Sb2Cl3I3 (P31m)

The starting structure is that of BiI3 (P-31m), with half of the I replaced by Cl and Bi replaced by Sb in one ordered arrangement.

Structure relaxed by PBE+D3(BJ) in the program VASP. Also run on that structure: the hybrid PBE0@PBE (GPAW) and rSCAN (GPAW).

Computing times, on virtual CPUs of a shared server
Method | k-points | One run
PBE+D3(BJ) (VASP) | 4×4×4 | not given
rSCAN (GPAW) | 4×4×4 | 5.4 min on 2 CPUs
PBE0@PBE (GPAW) | 2×2×2 | 48 s on 2 CPUs
One run is the wall time to compute the 8-atom cell from scratch, at fixed geometry with those k-points, plus any analysis of its bands, orbitals and charges, which differs between methods.

Spin-orbit coupling is left out of the properties listed below, though the crystal holds I. The formation energy's elemental references include the I2 molecule.

Property | Method and value
Band gap (eV) | PBE+D3(BJ) gives 2.19, PBE0@PBE gives 3.59, rSCAN gives 2.45
Formation energy (eV/atom) | PBE+D3(BJ) gives −0.791
Volume per atom (Å³) | PBE+D3(BJ) gives 35.15
Mean static permittivity | PBE+D3(BJ) gives 23.5
Bulk modulus (GPa) | PBE+D3(BJ) gives 11

In PBE+D3(BJ) the gap is nearly direct; the valence edge is mainly I p and Cl p.

At 0 K, PBE+D3(BJ) finds a vibration that is very soft or unstable.

The crystal is trigonal (P31m). Its primitive cell in JSON:
{"lattice_angstrom": [[7.1255, 0.0, 0.0], [-3.5628, 6.1709, 0.0], [0.0, 0.0, 6.3955]], "species": ["Cl", "Cl", "Cl", "Sb", "Sb", "I", "I", "I"], "fractional": [[0.0, 0.6462, 0.2473], [0.6462, 0.0, 0.2473], [0.3538, 0.3538, 0.2473], [0.6667, 0.3333, 0.0215], [0.3333, 0.6667, 0.0215], [0.3306, 0.0, 0.7383], [0.0, 0.3306, 0.7383], [0.6694, 0.6694, 0.7383]]}